Hexagonal La2LiCuSi2 from first principles

La2LiCuSi2 was built from La2AgCuSi2 (P-6m2) by replacing Ag by Li.

How was it computed?
Structure relaxed by r2SCAN in our DFT code. Relaxed separately: the hybrid HSE06 (our DFT code).

Computing times, on virtual CPUs of a shared AMD EPYC server
Method | k-points | One run
r2SCAN (our DFT code) | 9×9×4 | 44 s on 1 CPU
r2SCAN+D4 (VASP) | 9×9×4 | not given
HSE06 (our DFT code) | 7×7×3 | 58 s on 2 CPUs
HSEsol+SOC (our DFT code) | 7×7×3 | 2.9 min on 6 CPUs
One run is the wall time to compute the 6-atom cell from scratch, at fixed geometry with those k-points, plus any analysis of its bands, orbitals and charges, which differs between methods.

HSE06 tends to make a metal's bands too wide and its moments too large, so a GGA is often nearer to measurement.

Where are the atoms?
Hexagonal, P-6m2 (No. 187), with a = 4.374 Å, c = 8.070 Å
Si 1d (1/3, 2/3, 1/2), 1e (2/3, 1/3, 0)
Cu 1c (1/3, 2/3, 0)
Li 1f (2/3, 1/3, 1/2)
La 2g (0, 0, 0.247)

What is known of its stability?
At 0 K, PBEsol in our DFT code finds it unstable, with imaginary vibration at the zone centre (down to 31i cm⁻¹).

What does the calculation predict?
Method | Formation energy (eV/atom) | Volume per atom (Å³)
r2SCAN | −0.617 | 22.29
HSE06 | −0.642 | 22.22

It has no band gap in r2SCAN. It has none in HSE06 or HSEsol+SOC either.